Bi4CoAl7O18 (P2)

The starting structure is that of Bi4CrAl7O18 (P2), with Cr replaced by Co.

Method
VASP relaxed the atoms and the lattice in PBE+U, with PBE PAW potentials (O, Al, Co, Bi), a 520 eV cutoff, Gaussian smearing of 0.05 eV, U = 3.32 eV on Co d and 3×4×3 k-points along the computed cell's own vectors. r2SCAN was run once at that geometry, with no U, from the same starting spins. The spins are collinear and spin–orbit coupling is left out, so no moment has an orbital part. An atom's moment is the part within a sphere round it, so the atoms' moments needn't add up to the cell's.

Computing times, on virtual CPUs of a shared server
Method | k-points | Work | Runs | Total CPU time
PBE+U (VASP) | 3×4×3 | 1 cell of 30 atoms, relaxed | 7 | 2.8 h
r2SCAN (VASP) | 3×4×3 | 1 cell of 30 atoms, fixed geometry | 1 | 64 min
A total includes any relaxation, mostly from another method's geometry, and further runs for band edges, spin states, other properties or references, whose cells and meshes can differ.

The PBE+U formation energy is against the pure elements, each relaxed by the same method but with no U on Co. It includes the fitted corrections of Wang et al. (2021) that the Materials Project uses: −0.687 eV for each O and −1.638 eV for each Co. In a test on known compounds, such values lay typically 0.05 eV per atom from measured enthalpies, and over 0.18 in one case of ten. It doesn't show whether the crystal is stable against other compounds.

Results
Net spin moment of the 30-atom cell: PBE+U gives 0.00 μB, r2SCAN gives 0.00 μB
Formation energy: PBE+U gives −2.678 eV/atom
Volume: PBE+U gives 12.30 Å³ per atom

In PBE+U the state given has no atom with a moment of 0.1 μB or more, and a gap at the computed k-points. Its spins started with sizes of 0.6 μB on Co. The crystal was relaxed from a start with parallel spins. No antiparallel start was tried, and one might keep its moments. The same was done from high starting moments on Co, which ended 10 meV per atom higher, with up to 3.1 μB on Co. The relaxation kept the symmetry of the atoms and their starting spins. Any distortions of under 0.02 Å were then averaged out.

Structure
The crystal is monoclinic, P2 (No. 3), with a = 7.772 Å, b = 5.772 Å, c = 8.223 Å, β = 90.0°. These and the sites are of the conventional cell, and the computed one has 30 atoms.

Element | Site | Position | Spin moment in PBE+U (μB) | Spin moment in r2SCAN (μB)
O | 2e | 0.3779, 0.7502, 0.2913 | 0.00 | 0.00
O | 2e | 0.1248, 0.2508, 0.7919 | 0.00 | 0.00
O | 2e | 0.3760, 0.2506, 0.2914 | 0.00 | 0.00
O | 2e | 0.1238, 0.7483, 0.7920 | 0.00 | 0.00
O | 1c | 1/2, 0.5034, 0 | 0.00 | 0.00
O | 1b | 0, 0.5010, 1/2 | 0.00 | 0.00
O | 2e | 0.1386, 0.4998, 0.0857 | 0.00 | 0.00
O | 2e | 0.3611, 0.4957, 0.5857 | 0.00 | 0.00
O | 2e | 0.1443, 0.9988, 0.0655 | 0.00 | 0.00
O | 2e | 0.3555, 0.0033, 0.5649 | 0.00 | 0.00
Al | 1a | 0, 0.7385, 0 | 0.00 | 0.00
Al | 1d | 1/2, 0.2644, 1/2 | 0.00 | 0.00
Al | 1a | 0, 0.2604, 0 | 0.00 | 0.00
Al | 2e | 0.3528, 0.4990, 0.1616 | 0.00 | 0.00
Al | 2e | 0.1474, 0.5003, 0.6612 | 0.00 | 0.00
Co | 1d | 1/2, 0.7449, 1/2 | 0.00 | 0.00
Bi | 2e | 0.1701, 0.9996, 0.3321 | 0.00 | 0.00
Bi | 2e | 0.6686, 0.9972, 0.1687 | 0.00 | 0.00